Relaxed structures: HfNAt

In HfNAt, a fraction x of the At atoms was replaced by Br. Every composition used one cell of 12 atoms with 4 of these sites, and the atoms and the lattice relaxed.

HfNAt (Pmmn), relaxed in r2SCAN+D3(BJ) (our DFT code):
{"group": "Pmmn", "origin": 2, "cell": {"a": 3.754, "b": 4.1, "c": 9.695}, "sites": [["At", "2b", 0.25, 0.75, 0.3297], ["Hf", "2a", 0.25, 0.25, 0.9157], ["N", "2b", 0.25, 0.75, 0.9753]]}

HfNAt (Pmmn), relaxed in HSE06+D3(BJ) (our DFT code):
{"group": "Pmmn", "origin": 2, "cell": {"a": 3.725, "b": 4.069, "c": 9.41}, "sites": [["At", "2b", 0.25, 0.75, 0.3384], ["Hf", "2a", 0.25, 0.25, 0.9125], ["N", "2b", 0.25, 0.75, 0.9746]]}

Hf4N4At3Br (Fmm2), relaxed in rVV10 (our DFT code):
{"group": "Fmm2", "cell": {"a": 7.498, "b": 8.281, "c": 19.093}, "sites": [["At", "4a", 0, 0, 0.9226], ["At", "8b", 0.25, 0.25, 0.0806], ["Br", "4a", 0, 0, 0.405], ["Hf", "8c", 0, 0.2493, 0.7073], ["Hf", "8d", 0.248, 0, 0.2954], ["N", "4a", 0, 0, 0.2366], ["N", "4a", 0, 0, 0.7391], ["N", "8b", 0.25, 0.25, 0.2651]]}

Hf4N4At3Br (Fmm2), relaxed in vdW-DF2 (VASP):
{"group": "Fmm2", "cell": {"a": 7.599, "b": 8.348, "c": 19.971}, "sites": [["At", "4a", 0, 0, 0.9175], ["At", "8b", 0.25, 0.25, 0.0861], ["Br", "4a", 0, 0, 0.3994], ["Hf", "8c", 0, 0.2494, 0.709], ["Hf", "8d", 0.2483, 0, 0.2937], ["N", "4a", 0, 0, 0.2376], ["N", "4a", 0, 0, 0.7399], ["N", "8b", 0.25, 0.25, 0.264]]}

Hf4N4At3Br (Fmm2), relaxed in HSE06+D3(BJ) (our DFT code):
{"group": "Fmm2", "cell": {"a": 7.351, "b": 8.136, "c": 18.616}, "sites": [["At", "4a", 0, 0, 0.9236], ["At", "8b", 0.25, 0.25, 0.0793], ["Br", "4a", 0, 0, 0.4066], ["Hf", "8c", 0, 0.2492, 0.7064], ["Hf", "8d", 0.248, 0, 0.2963], ["N", "4a", 0, 0, 0.2367], ["N", "4a", 0, 0, 0.7388], ["N", "8b", 0.25, 0.25, 0.2652]]}

Hf2N2AtBr (C2/c), relaxed in rVV10 (our DFT code):
{"group": "C2/c", "cell": {"a": 7.381, "b": 18.872, "c": 5.537, "beta": 131.68}, "sites": [["At", "4e", 0, 0.3256, 0.25], ["Br", "4e", 0, 0.1561, 0.75], ["Hf", "8f", 0.2489, 0.0454, 0.7513], ["N", "4e", 0, 0.0157, 0.25], ["N", "4e", 0, 0.4865, 0.75]]}

Hf2N2AtBr (C2/c), relaxed in vdW-DF2 (VASP):
{"group": "C2/c", "cell": {"a": 7.48, "b": 19.706, "c": 5.594, "beta": 131.87}, "sites": [["At", "4e", 0, 0.3304, 0.25], ["Br", "4e", 0, 0.1508, 0.75], ["Hf", "8f", 0.2489, 0.0437, 0.7509], ["N", "4e", 0, 0.0146, 0.25], ["N", "4e", 0, 0.4876, 0.75]]}

Hf2N2AtBr (C2/c), relaxed in HSE06+D3(BJ) (our DFT code):
{"group": "C2/c", "cell": {"a": 7.244, "b": 18.431, "c": 5.44, "beta": 131.61}, "sites": [["At", "4e", 0, 0.1752, 0.75], ["Br", "4e", 0, 0.3424, 0.25], ["Hf", "8f", 0.2489, 0.4539, 0.2514], ["N", "4e", 0, 0.0138, 0.25], ["N", "4e", 0, 0.4843, 0.75]]}

Hf4N4AtBr3 (Fmm2), relaxed in rVV10 (our DFT code):
{"group": "Fmm2", "cell": {"a": 7.296, "b": 8.284, "c": 18.06}, "sites": [["At", "4a", 0, 0, 0.5687], ["Br", "4a", 0, 0, 0.0878], ["Br", "8b", 0.25, 0.25, 0.4156], ["Hf", "8c", 0, 0.2495, 0.7993], ["Hf", "8d", 0.2484, 0, 0.2036], ["N", "4a", 0, 0, 0.2689], ["N", "4a", 0, 0, 0.7669], ["N", "8b", 0.25, 0.25, 0.2353]]}

Hf4N4AtBr3 (Fmm2), relaxed in vdW-DF2 (VASP):
{"group": "Fmm2", "cell": {"a": 7.39, "b": 8.337, "c": 18.801}, "sites": [["At", "4a", 0, 0, 0.5733], ["Br", "4a", 0, 0, 0.0928], ["Br", "8b", 0.25, 0.25, 0.411], ["Hf", "8c", 0, 0.2496, 0.7977], ["Hf", "8d", 0.2487, 0, 0.2051], ["N", "4a", 0, 0, 0.2676], ["N", "4a", 0, 0, 0.7656], ["N", "8b", 0.25, 0.25, 0.2364]]}

Hf4N4AtBr3 (Fmm2), relaxed in HSE06+D3(BJ) (our DFT code):
{"group": "Fmm2", "cell": {"a": 7.164, "b": 8.151, "c": 17.721}, "sites": [["At", "4a", 0, 0, 0.5687], ["Br", "4a", 0, 0, 0.087], ["Br", "8b", 0.25, 0.25, 0.4162], ["Hf", "8c", 0, 0.2494, 0.7998], ["Hf", "8d", 0.2484, 0, 0.203], ["N", "4a", 0, 0, 0.2686], ["N", "4a", 0, 0, 0.7669], ["N", "8b", 0.25, 0.25, 0.2353]]}

HfNBr (Pmmn), relaxed in r2SCAN+D3(BJ) (our DFT code):
{"group": "Pmmn", "origin": 2, "cell": {"a": 3.559, "b": 4.1, "c": 8.673}, "sites": [["Br", "2b", 0.25, 0.75, 0.3382], ["Hf", "2a", 0.25, 0.25, 0.9005], ["N", "2b", 0.25, 0.75, 0.9649]]}

HfNBr (Pmmn), relaxed in rVV10 (our DFT code):
{"group": "Pmmn", "origin": 2, "cell": {"a": 3.604, "b": 4.147, "c": 8.615}, "sites": [["Br", "2b", 0.25, 0.75, 0.345], ["Hf", "2a", 0.25, 0.25, 0.8987], ["N", "2b", 0.25, 0.75, 0.9639]]}

HfNBr (Pmmn), relaxed in vdW-DF2 (VASP):
{"group": "Pmmn", "origin": 2, "cell": {"a": 3.651, "b": 4.17, "c": 8.931}, "sites": [["Br", "2b", 0.25, 0.75, 0.3366], ["Hf", "2a", 0.25, 0.25, 0.9015], ["N", "2b", 0.25, 0.75, 0.9665]]}

HfNBr (Pmmn), relaxed in HSE06+D3(BJ) (our DFT code):
{"group": "Pmmn", "origin": 2, "cell": {"a": 3.543, "b": 4.081, "c": 8.477}, "sites": [["Br", "2b", 0.25, 0.75, 0.3451], ["Hf", "2a", 0.25, 0.25, 0.8981], ["N", "2b", 0.25, 0.75, 0.9641]]}
